Relaxed structures: W3VS7Se

In W3VS7Se, one Se atom in 4 was replaced by Br, Sb or Te. All runs used one cell of 48 atoms, in which the atoms and the lattice relaxed.

Br substituting for Se in W3VS7Se (P3m1), 1 in 4, spin-polarized, relaxed in r2SCAN+D3(BJ):
{"group": "P3m1", "cell": {"a": 6.363, "c": 24.602}, "sites": [["Br", "1a", 0, 0, 0.8012], ["S", "1a", 0, 0, 0.3141], ["S", "1a", 0, 0, 0.4405], ["S", "1a", 0, 0, 0.9368], ["S", "1b", "1/3", "2/3", 0.0626], ["S", "1b", "1/3", "2/3", 0.1891], ["S", "1b", "1/3", "2/3", 0.5651], ["S", "1b", "1/3", "2/3", 0.6844], ["S", "3d", 0, 0.5, 0.3141], ["S", "3d", 0.3333, 0.1666, 0.0626], ["S", "3d", 0.3333, 0.1667, 0.6844], ["S", "3d", 0.3334, 0.1667, 0.1891], ["S", "3d", 0.3334, 0.1667, 0.5652], ["S", "3d", 0.5, 0, 0.4405], ["S", "3d", 0.5014, 0.0029, 0.938], ["Se", "3d", 0.0009, 0.5004, 0.8046], ["V", "1a", 0, 0, 0.6246], ["V", "3d", 0.0003, 0.5001, 0.6246], ["W", "1a", 0, 0, 0.1258], ["W", "1b", "1/3", "2/3", 0.3773], ["W", "1b", "1/3", "2/3", 0.8751], ["W", "3d", 0, 0.5, 0.1258], ["W", "3d", 0.3333, "1/6", 0.3773], ["W", "3d", 0.3363, 0.1681, 0.8749]]}

Br substituting for Se in W3VS7Se (P3m1), 1 in 4, spin-polarized, relaxed in rVV10:
{"group": "P3m1", "cell": {"a": 6.457, "c": 24.727}, "sites": [["Br", "1a", 0, 0, 0.8001], ["S", "1a", 0, 0, 0.3138], ["S", "1a", 0, 0, 0.4415], ["S", "1a", 0, 0, 0.9373], ["S", "1b", "1/3", "2/3", 0.0622], ["S", "1b", "1/3", "2/3", 0.19], ["S", "1b", "1/3", "2/3", 0.5644], ["S", "1b", "1/3", "2/3", 0.6843], ["S", "3d", 0, 0.5, 0.3138], ["S", "3d", 0.3332, 0.1666, 0.0622], ["S", "3d", 0.3333, 0.1666, 0.6843], ["S", "3d", 0.3334, 0.1667, 0.19], ["S", "3d", 0.3334, 0.1667, 0.5645], ["S", "3d", 0.5, 0, 0.4415], ["S", "3d", 0.5014, 0.0029, 0.9386], ["Se", "3d", 0.0008, 0.5004, 0.8034], ["V", "1a", 0, 0, 0.624], ["V", "3d", 0.0004, 0.5002, 0.6241], ["W", "1a", 0, 0, 0.1261], ["W", "1b", "1/3", "2/3", 0.3776], ["W", "1b", "1/3", "2/3", 0.8752], ["W", "3d", 0.3333, "1/6", 0.3776], ["W", "3d", 0.3362, 0.1681, 0.8749], ["W", "3d", 0.5, 0, 0.1261]]}

Sb substituting for Se in W3VS7Se (P3m1), 1 in 4, spin-polarized, relaxed in r2SCAN+D3(BJ):
{"group": "P3m1", "cell": {"a": 6.369, "c": 24.889}, "sites": [["S", "1a", 0, 0, 0.313], ["S", "1a", 0, 0, 0.4379], ["S", "1a", 0, 0, 0.9432], ["S", "1b", "1/3", "2/3", 0.0648], ["S", "1b", "1/3", "2/3", 0.1896], ["S", "1b", "1/3", "2/3", 0.561], ["S", "1b", "1/3", "2/3", 0.6796], ["S", "3d", 0, 0.5, 0.313], ["S", "3d", 0.3329, 0.1665, 0.5612], ["S", "3d", 0.3333, 0.1667, 0.1896], ["S", "3d", 0.3334, 0.1667, 0.0648], ["S", "3d", 0.335, 0.1675, 0.6794], ["S", "3d", 0.5, 0.0001, 0.4379], ["S", "3d", 0.5004, 0.0007, 0.9423], ["Sb", "1a", 0, 0, 0.7959], ["Se", "3d", 0.001, 0.5005, 0.8117], ["V", "1a", 0, 0, 0.6206], ["V", "3d", 0.0003, 0.5002, 0.6201], ["W", "1a", 0, 0, 0.1272], ["W", "1b", "1/3", "2/3", 0.3755], ["W", "1b", "1/3", "2/3", 0.8805], ["W", "3d", 0, 0.5, 0.1272], ["W", "3d", 0.3278, 0.1639, 0.8809], ["W", "3d", 0.3333, 0.1667, 0.3754]]}

Sb substituting for Se in W3VS7Se (P3m1), 1 in 4, spin-polarized, relaxed in rVV10:
{"group": "P3m1", "cell": {"a": 6.46, "c": 25.023}, "sites": [["S", "1a", 0, 0, 0.3128], ["S", "1a", 0, 0, 0.4389], ["S", "1a", 0, 0, 0.9438], ["S", "1b", "1/3", "2/3", 0.0644], ["S", "1b", "1/3", "2/3", 0.1906], ["S", "1b", "1/3", "2/3", 0.5607], ["S", "1b", "1/3", "2/3", 0.6798], ["S", "3d", 0, 0.5, 0.3128], ["S", "3d", 0.3332, 0.1666, 0.5607], ["S", "3d", 0.3333, 0.1667, 0.1906], ["S", "3d", 0.3334, 0.1667, 0.0644], ["S", "3d", 0.3345, 0.1673, 0.6795], ["S", "3d", 0.5, 0.0001, 0.4389], ["S", "3d", 0.5006, 0.0011, 0.9427], ["Sb", "1a", 0, 0, 0.7934], ["Se", "3d", 0.0011, 0.5006, 0.8103], ["V", "1a", 0, 0, 0.6202], ["V", "3d", 0.0004, 0.5002, 0.6201], ["W", "1a", 0, 0, 0.1275], ["W", "1b", "1/3", "2/3", 0.3759], ["W", "1b", "1/3", "2/3", 0.8803], ["W", "3d", 0, 0.5, 0.1275], ["W", "3d", 0.3273, 0.1637, 0.8807], ["W", "3d", 0.3333, 0.1667, 0.3759]]}

Te substituting for Se in W3VS7Se (P3m1), 1 in 4, spin-polarized, relaxed in r2SCAN+D3(BJ):
{"group": "P3m1", "cell": {"a": 6.382, "c": 24.834}, "sites": [["S", "1a", 0, 0, 0.3129], ["S", "1a", 0, 0, 0.4379], ["S", "1a", 0, 0, 0.9414], ["S", "1b", "1/3", "2/3", 0.0642], ["S", "1b", "1/3", "2/3", 0.1891], ["S", "1b", "1/3", "2/3", 0.5615], ["S", "1b", "1/3", "2/3", 0.6802], ["S", "3d", 0, 0.5, 0.3129], ["S", "3d", 0.001, 0.5005, 0.9424], ["S", "3d", 0.333, 0.1665, 0.5616], ["S", "3d", 0.3333, 0.1666, 0.0642], ["S", "3d", 0.3333, 0.1667, 0.1891], ["S", "3d", 0.3345, 0.1672, 0.68], ["S", "3d", 0.5, 0, 0.4379], ["Se", "3d", 0.5, 0, 0.8113], ["Te", "1a", 0, 0, 0.8016], ["V", "1a", 0, 0, 0.621], ["V", "3d", 0.0001, 0.5001, 0.6207], ["W", "1a", 0, 0, 0.1267], ["W", "1b", "1/3", "2/3", 0.3754], ["W", "1b", "1/3", "2/3", 0.8803], ["W", "3d", 0.3333, 0.1667, 0.3754], ["W", "3d", 0.3354, 0.1677, 0.8805], ["W", "3d", 0.5, 0, 0.1266]]}

Te substituting for Se in W3VS7Se (P3m1), 1 in 4, spin-polarized, relaxed in rVV10:
{"group": "P3m1", "cell": {"a": 6.476, "c": 24.947}, "sites": [["S", "1a", 0, 0, 0.3126], ["S", "1a", 0, 0, 0.4389], ["S", "1a", 0, 0, 0.942], ["S", "1b", "1/3", "2/3", 0.0638], ["S", "1b", "1/3", "2/3", 0.19], ["S", "1b", "1/3", "2/3", 0.5609], ["S", "1b", "1/3", "2/3", 0.6803], ["S", "3d", 0, 0.5, 0.3126], ["S", "3d", 0.0009, 0.5005, 0.9429], ["S", "3d", 0.3331, 0.1665, 0.561], ["S", "3d", 0.3333, 0.1666, 0.0637], ["S", "3d", 0.3333, 0.1667, 0.19], ["S", "3d", 0.3345, 0.1672, 0.6801], ["S", "3d", 0.5, 0, 0.4389], ["Se", "3d", 0.5, 0.0001, 0.8101], ["Te", "1a", 0, 0, 0.8002], ["V", "1a", 0, 0, 0.6206], ["V", "3d", 0.0002, 0.5001, 0.6203], ["W", "1a", 0, 0, 0.1268], ["W", "1b", "1/3", "2/3", 0.3757], ["W", "1b", "1/3", "2/3", 0.8802], ["W", "3d", 0.3333, 0.1667, 0.3757], ["W", "3d", 0.3352, 0.1676, 0.8804], ["W", "3d", 0.5, 0, 0.1268]]}
